Relaxed structures: ScRuGe

Biaxial strain was applied to ScRuGe in the (0001) plane. Positive strain is tensile. Indices refer to the conventional cell of the ordered crystal (P-62m). The atoms and the rest of the lattice relaxed, so that the only stress is the imposed one.

ScRuGe (P-62m), relaxed in r2SCAN (VASP):
{"group": "P-62m", "cell": {"a": 6.964, "c": 3.462}, "sites": [["Ge", "1a", 0, 0, 0], ["Ge", "2d", "1/3", "2/3", 0.5], ["Ru", "3g", 0, 0.2523, 0.5], ["Sc", "3f", 0, 0.5996, 0]]}

ScRuGe (P-62m), relaxed in PBE (GPAW):
{"group": "P-62m", "cell": {"a": 6.98, "c": 3.489}, "sites": [["Ge", "1a", 0, 0, 0], ["Ge", "2d", "1/3", "2/3", 0.5], ["Ru", "3g", 0, 0.253, 0.5], ["Sc", "3f", 0, 0.599, 0]]}

ScRuGe (P-62m), relaxed in LAK (VASP):
{"group": "P-62m", "cell": {"a": 7.07, "c": 3.467}, "sites": [["Ge", "1a", 0, 0, 0], ["Ge", "2d", "1/3", "2/3", 0.5], ["Ru", "3g", 0, 0.2534, 0.5], ["Sc", "3f", 0, 0.5997, 0]]}

ScRuGe (P-62m), -1.2% biaxial strain in the (0001) plane, relaxed in r2SCAN (VASP):
{"group": "P-62m", "cell": {"a": 6.879, "c": 3.512}, "sites": [["Ge", "1a", 0, 0, 0], ["Ge", "2d", "1/3", "2/3", 0.5], ["Ru", "3g", 0, 0.2515, 0.5], ["Sc", "3f", 0, 0.5979, 0]]}

ScRuGe (P-62m), -1.2% biaxial strain in the (0001) plane, relaxed in LDA (VASP):
{"group": "P-62m", "cell": {"a": 6.775, "c": 3.467}, "sites": [["Ge", "1a", 0, 0, 0], ["Ge", "2d", "1/3", "2/3", 0.5], ["Ru", "3g", 0, 0.2523, 0.5], ["Sc", "3f", 0, 0.5969, 0]]}

ScRuGe (P-62m), -1.2% biaxial strain in the (0001) plane, relaxed in LAK (VASP):
{"group": "P-62m", "cell": {"a": 6.987, "c": 3.513}, "sites": [["Ge", "1a", 0, 0, 0], ["Ge", "2d", "1/3", "2/3", 0.5], ["Ru", "3g", 0, 0.2528, 0.5], ["Sc", "3f", 0, 0.598, 0]]}

ScRuGe (P-62m), -2.4% biaxial strain in the (0001) plane, relaxed in r2SCAN (VASP):
{"group": "P-62m", "cell": {"a": 6.795, "c": 3.566}, "sites": [["Ge", "1a", 0, 0, 0], ["Ge", "2d", "1/3", "2/3", 0.5], ["Ru", "3g", 0, 0.2504, 0.5], ["Sc", "3f", 0, 0.5952, 0]]}

ScRuGe (P-62m), -2.4% biaxial strain in the (0001) plane, relaxed in LDA (VASP):
{"group": "P-62m", "cell": {"a": 6.693, "c": 3.522}, "sites": [["Ge", "1a", 0, 0, 0], ["Ge", "2d", "1/3", "2/3", 0.5], ["Ru", "3g", 0, 0.251, 0.5], ["Sc", "3f", 0, 0.5939, 0]]}

ScRuGe (P-62m), -2.4% biaxial strain in the (0001) plane, relaxed in LAK (VASP):
{"group": "P-62m", "cell": {"a": 6.902, "c": 3.559}, "sites": [["Ge", "1a", 0, 0, 0], ["Ge", "2d", "1/3", "2/3", 0.5], ["Ru", "3g", 0, 0.252, 0.5], ["Sc", "3f", 0, 0.5979, 0]]}

ScRuGe (P-62m), -3.6% biaxial strain in the (0001) plane, relaxed in r2SCAN (VASP):
{"group": "P-62m", "cell": {"a": 6.712, "c": 3.626}, "sites": [["Ge", "1a", 0, 0, 0], ["Ge", "2d", "1/3", "2/3", 0.5], ["Ru", "3g", 0, 0.2493, 0.5], ["Sc", "3f", 0, 0.5916, 0]]}

ScRuGe (P-62m), -3.6% biaxial strain in the (0001) plane, relaxed in LDA (VASP):
{"group": "P-62m", "cell": {"a": 6.61, "c": 3.582}, "sites": [["Ge", "1a", 0, 0, 0], ["Ge", "2d", "1/3", "2/3", 0.5], ["Ru", "3g", 0, 0.2497, 0.5], ["Sc", "3f", 0, 0.5903, 0]]}

ScRuGe (P-62m), -3.6% biaxial strain in the (0001) plane, relaxed in PBE (GPAW):
{"group": "P-62m", "cell": {"a": 6.73, "c": 3.662}, "sites": [["Ge", "1a", 0, 0, 0], ["Ge", "2d", "1/3", "2/3", 0.5], ["Ru", "3g", 0, 0.2494, 0.5], ["Sc", "3f", 0, 0.5904, 0]]}

ScRuGe (P-62m), -3.6% biaxial strain in the (0001) plane, relaxed in LAK (VASP):
{"group": "P-62m", "cell": {"a": 6.817, "c": 3.611}, "sites": [["Ge", "1a", 0, 0, 0], ["Ge", "2d", "1/3", "2/3", 0.5], ["Ru", "3g", 0, 0.2511, 0.5], ["Sc", "3f", 0, 0.5957, 0]]}

ScRuGe (P-62m), -3.6% biaxial strain in the (0001) plane, other dimensions held, relaxed in r2SCAN (VASP):
{"group": "P-62m", "cell": {"a": 6.712, "c": 3.464}, "sites": [["Ge", "1a", 0, 0, 0], ["Ge", "2d", "1/3", "2/3", 0.5], ["Ru", "3g", 0, 0.2526, 0.5], ["Sc", "3f", 0, 0.5961, 0]]}

ScRuGe (P-62m), -3.6% biaxial strain in the (0001) plane, other dimensions held, relaxed in LDA (VASP):
{"group": "P-62m", "cell": {"a": 6.61, "c": 3.41}, "sites": [["Ge", "1a", 0, 0, 0], ["Ge", "2d", "1/3", "2/3", 0.5], ["Ru", "3g", 0, 0.2535, 0.5], ["Sc", "3f", 0, 0.5953, 0]]}

ScRuGe (P-62m), -3.6% biaxial strain in the (0001) plane, other dimensions held, relaxed in LAK (VASP):
{"group": "P-62m", "cell": {"a": 6.817, "c": 3.465}, "sites": [["Ge", "1a", 0, 0, 0], ["Ge", "2d", "1/3", "2/3", 0.5], ["Ru", "3g", 0, 0.2538, 0.5], ["Sc", "3f", 0, 0.5967, 0]]}
